Relaxed structures: Al2B4PN5

One point defect at a time was put into Al2B4PN5: O interstitial; Li interstitial. The perfect cell has 24 atoms. Its lattice was held, and the atoms relaxed.

Al2B4PN5 (C222), relaxed in PBEsol (Quantum ESPRESSO):
{"group": "C222", "cell": {"a": 4.031, "b": 12.279, "c": 4.024}, "sites": [["Al", "4k", 0.25, 0.25, 0.243], ["B", "8l", 0.225, 0.4171, 0.7257], ["N", "2c", 0, 0.5, 0.5], ["N", "4g", 0, 0.3477, 0], ["N", "4h", 0, 0.1549, 0.5], ["P", "2a", 0, 0, 0]]}

A neutral O interstitial in Al2B4PN5 (C222), 24-atom cell, relaxed in PBEsol (Quantum ESPRESSO):
25
Lattice="5.6963 0.0051 0 0.0051 5.6963 0 -1.4253 -1.4253 6.1393" pbc="T T T"
Al 1.374 4.276 0.049
Al 1.379 1.467 0.056
N 2.843 1.415 1.156
N -0.042 1.477 1.219
N 2.853 4.246 1.17
N -0.026 4.255 1.237
B 2.963 0.015 2.009
B 2.752 2.821 2.009
B -0.187 0.008 2.058
B 0.142 2.86 2.076
P 1.396 0.013 3.036
N 4.224 0.028 3.037
N 1.485 2.828 3.033
P 4.29 2.845 3.061
B 1.654 4.105 3.958
B 4.139 4.436 4.005
B 4.254 1.296 4.081
B 1.448 1.561 4.084
N 2.848 1.433 4.931
N 2.88 4.285 4.864
N 0.004 1.434 4.963
O 0.774 4.117 5.107
N -0.678 4.346 5.185
Al 2.83 0.016 6.106
Al 2.874 2.849 6.118

A neutral Li interstitial in Al2B4PN5 (C222), 24-atom cell, relaxed in PBEsol (Quantum ESPRESSO):
25
Lattice="5.6963 0.0051 0 0.0051 5.6963 0 -1.4253 -1.4253 6.1393" pbc="T T T"
Al 1.363 1.487 0
Al 1.351 4.323 0.024
Al 4.237 4.315 0
N -0.06 1.481 1.169
N 2.798 1.481 1.17
N -0.059 4.333 1.205
N 2.799 4.333 1.163
B -0.236 0.049 2.024
B 2.908 0.16 1.989
B 2.681 2.805 1.988
B 0.122 2.915 2.024
P 1.306 0.119 3.07
N 4.207 0.052 3.072
P 4.279 2.848 3.07
N 1.378 2.915 3.068
Li 2.796 4.331 3.07
B 4.207 1.308 4.116
B 1.377 1.661 4.116
B 1.27 4.214 4.151
B 4.322 4.446 4.152
N 2.788 1.49 4.935
N -0.055 1.486 4.97
N -0.051 4.323 4.969
N 2.794 4.327 4.977
Al 2.798 0.079 6.115
